Relaxed structures: Mg2GeSiN4

One point defect at a time was put into Mg2GeSiN4: N vacancy (site 4 of 4); Si vacancy; Ge interstitial. The perfect cell has 32 atoms. Its lattice was held, and the atoms relaxed.

A neutral N vacancy (site 4 of 4) in Mg2GeSiN4 (Pc), 32-atom cell, spin-polarized, relaxed in PBE (Quantum ESPRESSO):
31
Lattice="-5.1281 0 -5.4238 5.1306 0 -5.4261 5.1293 -6.5907 -0.0012" pbc="T T T"
N 1.895 -2.242 -10.607
Mg 2.526 -2.421 -8.6
Si 2.554 -5.796 -8.541
N 4.31 -5.675 -8.426
N 1.869 -4.314 -7.905
Ge 5.129 -4.125 -7.768
Mg -0.071 -0.838 -7.596
N 2.06 -0.603 -7.507
N -0.488 -4.025 -5.963
Mg 2.528 -4.178 -5.884
Mg 7.651 -4.148 -5.864
N 4.654 -4.026 -5.949
N 4.345 -0.928 -5.768
Si 2.59 -0.826 -5.811
Si -2.629 -0.718 -5.837
N 1.984 -2.328 -5.155
Ge 0.048 -2.358 -5.129
Mg 5.061 -5.83 -4.982
Ge 5.131 -2.444 -5.038
Mg -0.078 -5.772 -4.93
N 2.018 -5.963 -4.784
N 7.204 -6.014 -4.824
N -0.489 -2.571 -3.281
N 4.637 -2.571 -3.223
Mg 2.51 -2.448 -3.156
Si 2.536 -5.791 -3.087
N 4.297 -5.669 -3.081
N 1.869 -4.312 -2.434
Ge 5.124 -4.159 -2.337
Mg -0.06 -0.816 -2.26
N 2.044 -0.599 -2.13

A neutral Si vacancy in Mg2GeSiN4 (Pc), 32-atom cell, spin-polarized, relaxed in PBE (Quantum ESPRESSO):
31
Lattice="-5.1281 0 -5.4238 5.1306 0 -5.4261 5.1293 -6.5907 -0.0012" pbc="T T T"
N 1.791 -2.488 -10.451
Si 2.57 -5.741 -8.632
Mg 2.561 -2.357 -8.575
N 4.305 -5.631 -8.493
N 1.876 -4.285 -7.935
Ge 5.105 -4.144 -7.737
Mg -0.08 -0.801 -7.718
N 2.078 -0.597 -7.517
N 4.557 -4.042 -5.963
Mg 2.493 -4.193 -5.919
Mg 7.703 -4.164 -5.873
N -0.465 -4.038 -5.948
N 4.318 -0.96 -5.757
N -0.518 -0.933 -5.758
Si 2.556 -0.813 -5.825
N 1.913 -2.31 -5.182
Mg -0.035 -5.825 -4.966
Ge 0.043 -2.496 -5.019
Ge 5.07 -2.494 -5.039
N 7.207 -5.965 -4.893
Mg 5.039 -5.755 -4.915
N 1.973 -5.711 -4.628
N -0.483 -2.583 -3.228
N 4.587 -2.592 -3.231
Mg 2.515 -2.474 -3.167
Si 2.569 -5.764 -3.012
N 4.314 -5.65 -2.982
N 1.995 -0.615 -2.491
N 1.85 -4.289 -2.384
Ge 5.138 -4.127 -2.331
Mg -0.031 -0.81 -2.228
